Relaxed structures: InGaSe2

In InGaSe2, one Ga atom in 8 (site 2 of 2) was replaced by Ge, Cd or Pb. All runs used one cell of 32 atoms, in which the atoms and the lattice relaxed.

InGaSe2 (Pmm2), relaxed in r2SCAN+D3(BJ):
{"group": "Pmm2", "cell": {"a": 3.885, "b": 16.528, "c": 6.779}, "sites": [["Ga", "2g", 0, 0.0752, 0.5142], ["Ga", "2h", 0.5, 0.4248, 0.3358], ["In", "2g", 0, 0.4175, 0.8238], ["In", "2h", 0.5, 0.0826, 0.9978], ["Se", "2g", 0, 0.1586, 0.8174], ["Se", "2g", 0, 0.3547, 0.1814], ["Se", "2h", 0.5, 0.1436, 0.3564], ["Se", "2h", 0.5, 0.343, 0.6399]]}

InGaSe2 (Pmm2), relaxed in rVV10:
{"group": "Pmm2", "cell": {"a": 3.983, "b": 16.36, "c": 6.948}, "sites": [["Ga", "2g", 0, 0.4225, 0.3341], ["Ga", "2h", 0.5, 0.0776, 0.5118], ["In", "2g", 0, 0.085, 0.9988], ["In", "2h", 0.5, 0.4151, 0.8264], ["Se", "2g", 0, 0.1486, 0.3554], ["Se", "2g", 0, 0.3398, 0.6407], ["Se", "2h", 0.5, 0.1622, 0.8175], ["Se", "2h", 0.5, 0.3492, 0.1819]]}

Ge substituting for Ga (site 2 of 2) in InGaSe2 (Pmm2), 1 in 8, relaxed in r2SCAN+D3(BJ):
32
Lattice="-7.8322 0 0 3.9161 -0.0304 6.7547 0 16.5219 -0.0706" pbc="T T T"
In -3.916 15.172 -0.051
In 0 15.161 -0.057
In -3.916 1.38 0.035
In 0 1.371 0.022
In -5.888 9.627 1.096
In -1.944 9.627 1.096
Se -5.872 13.904 1.146
Se -1.96 13.904 1.146
Se -5.881 2.623 1.245
Se -1.951 2.623 1.245
In -5.921 6.894 1.197
In -1.911 6.894 1.197
Se -3.916 10.818 2.342
Se 0 10.926 2.272
Se -3.916 5.669 2.354
Se 0 5.677 2.545
Ga -5.875 15.269 3.208
Ga -1.957 15.269 3.208
Ga -5.875 1.232 3.291
Ga -1.957 1.232 3.291
Se -3.916 2.354 4.348
Ga 0 9.531 4.329
Se -3.916 14.139 4.261
Se 0 14.143 4.269
Se 0 2.354 4.358
Ga -3.916 6.998 4.438
Ga -3.916 9.48 4.41
Ge 0 6.92 4.695
Se -1.965 10.641 5.438
Se 1.965 10.641 5.438
Se -2.132 5.736 5.56
Se 2.132 5.736 5.56

Ge substituting for Ga (site 2 of 2) in InGaSe2 (Pmm2), 1 in 8, relaxed in rVV10:
32
Lattice="-8.01 0 0 4.005 -0.0189 6.9392 0 16.3891 -0.0452" pbc="T T T"
In -4.005 1.397 0.025
In 0 1.391 0.017
In -4.005 15.005 -0.028
In 0 14.997 -0.035
In -6.018 9.599 1.138
In -1.992 9.599 1.138
In -6.036 6.812 1.208
In -1.974 6.812 1.208
Se -6.006 13.734 1.216
Se -2.004 13.734 1.216
Se -6.011 2.653 1.279
Se -1.999 2.653 1.279
Se -4.005 5.573 2.436
Se -4.005 10.8 2.427
Se 0 10.876 2.384
Se 0 5.551 2.53
Ga -6.009 15.11 3.345
Ga -2.001 15.11 3.345
Ga -6.008 1.257 3.397
Ga -2.002 1.257 3.397
Se -4.005 13.949 4.42
Se 0 13.95 4.43
Se -4.005 2.413 4.474
Se 0 2.417 4.485
Ga 0 9.518 4.53
Ga -4.005 6.929 4.572
Ga -4.005 9.463 4.564
Ge 0 6.804 4.752
Se -2.027 10.675 5.622
Se 2.027 10.675 5.622
Se -2.152 5.629 5.703
Se 2.152 5.629 5.703

Cd substituting for Ga (site 2 of 2) in InGaSe2 (Pmm2), 1 in 8, relaxed in r2SCAN+D3(BJ):
32
Lattice="-7.8509 0 0 3.9255 0.0058 6.8274 0 16.2271 0.0138" pbc="T T T"
In -3.925 1.368 0.008
In 0 1.383 0.009
In -3.925 14.863 0.025
In 0 14.871 0.025
Se -5.882 2.588 1.25
Se -1.969 2.588 1.25
In -5.955 6.704 1.166
In -1.896 6.704 1.166
In -5.923 9.455 1.185
In -1.928 9.455 1.185
Se -5.888 13.645 1.266
Se -1.963 13.645 1.266
Se 0 5.44 2.362
Se -3.925 5.651 2.449
Se 0 10.752 2.418
Se -3.925 10.6 2.451
Ga -5.884 1.251 3.331
Ga -1.967 1.251 3.331
Ga -5.883 14.988 3.347
Ga -1.968 14.988 3.347
Se -3.925 2.377 4.391
Se 0 2.364 4.391
Se -3.925 13.863 4.413
Se 0 13.873 4.409
Ga -3.925 6.83 4.627
Cd 0 6.919 4.554
Ga -3.925 9.348 4.587
Ga 0 9.496 4.552
Se -2.054 5.642 5.631
Se 2.054 5.642 5.631
Se -1.999 10.584 5.616
Se 1.999 10.584 5.616

Cd substituting for Ga (site 2 of 2) in InGaSe2 (Pmm2), 1 in 8, relaxed in rVV10:
32
Lattice="-8.0348 0 0 4.0174 0.0063 6.9832 0 16.1815 0.0153" pbc="T T T"
In -4.017 1.391 0.001
In 0 1.406 0.003
In -4.017 14.791 0.021
In 0 14.798 0.021
In -6.085 6.668 1.183
In -1.949 6.668 1.183
In -6.058 9.47 1.198
In -1.977 9.47 1.198
Se -6.02 2.624 1.278
Se -2.015 2.624 1.278
Se -6.026 13.561 1.295
Se -2.009 13.561 1.295
Se 0 5.395 2.409
Se -4.017 5.584 2.498
Se -4.017 10.629 2.501
Se 0 10.762 2.473
Ga -6.021 1.275 3.421
Ga -2.014 1.275 3.421
Ga -6.02 14.915 3.439
Ga -2.014 14.915 3.439
Se -4.017 2.441 4.498
Se 0 2.427 4.497
Se -4.017 13.751 4.522
Se 0 13.764 4.517
Ga -4.017 6.785 4.733
Cd 0 6.844 4.675
Ga -4.017 9.359 4.697
Ga 0 9.465 4.662
Se -2.045 10.627 5.738
Se 2.045 10.627 5.738
Se -2.106 5.557 5.761
Se 2.106 5.557 5.761

Pb substituting for Ga (site 2 of 2) in InGaSe2 (Pmm2), 1 in 8, spin-polarized, relaxed in r2SCAN+D3(BJ):
32
Lattice="-7.8743 0 0 3.9371 -0.0425 6.78 0 16.5892 -0.0987" pbc="T T T"
In -3.937 15.236 -0.091
In -3.937 1.376 0.026
In 0 1.369 0.02
In -5.933 9.634 1.055
In -1.941 9.634 1.055
Se -5.898 13.975 1.112
Se -1.976 13.975 1.112
In -6.005 6.879 1.192
In -1.869 6.879 1.192
Se -5.909 2.601 1.251
Se -1.966 2.601 1.251
Se 0 11.063 2.132
Se -3.937 10.778 2.324
Se -3.937 5.749 2.361
Se 0 5.61 2.491
Ga -5.904 15.322 3.187
Ga -1.97 15.322 3.187
Ga -5.907 1.216 3.302
Ga -1.967 1.216 3.302
Se -3.937 14.194 4.239
Se 0 14.199 4.246
Ga 0 9.88 4.276
Se -3.937 2.328 4.36
Se 0 2.335 4.369
Ga -3.937 9.486 4.428
Ga -3.937 6.972 4.513
Pb 0 7.077 4.821
Se -2.033 10.753 5.455
Se 2.033 10.753 5.455
Se -2.237 5.616 5.644
Se 2.237 5.616 5.644
In -3.937 15.177 6.687

Pb substituting for Ga (site 2 of 2) in InGaSe2 (Pmm2), 1 in 8, spin-polarized, relaxed in rVV10:
32
Lattice="-8.0603 0 0 4.0302 -0.0255 6.9659 0 16.4514 -0.0609" pbc="T T T"
In -4.03 15.064 -0.055
In -4.03 1.393 0.012
In 0 1.388 0.011
In -6.065 9.603 1.117
In -1.996 9.603 1.117
In -6.12 6.796 1.209
In -1.94 6.796 1.209
Se -6.038 13.799 1.194
Se -2.023 13.799 1.194
Se -6.045 2.629 1.281
Se -2.016 2.629 1.281
Se 0 11.004 2.264
Se -4.03 5.64 2.444
Se -4.03 10.776 2.418
Se 0 5.482 2.474
Ga -6.045 15.16 3.336
Ga -2.016 15.16 3.336
Ga -6.048 1.243 3.406
Ga -2.013 1.243 3.406
Se -4.03 14.003 4.409
Se 0 14.006 4.42
Se -4.03 2.387 4.481
Se 0 2.403 4.491
Ga 0 9.88 4.511
Ga -4.03 6.906 4.641
Ga -4.03 9.471 4.582
Pb 0 6.955 4.862
Se -2.11 10.786 5.661
Se 2.11 10.786 5.661
Se -2.273 5.521 5.795
Se 2.273 5.521 5.795
In -4.03 15.022 6.907
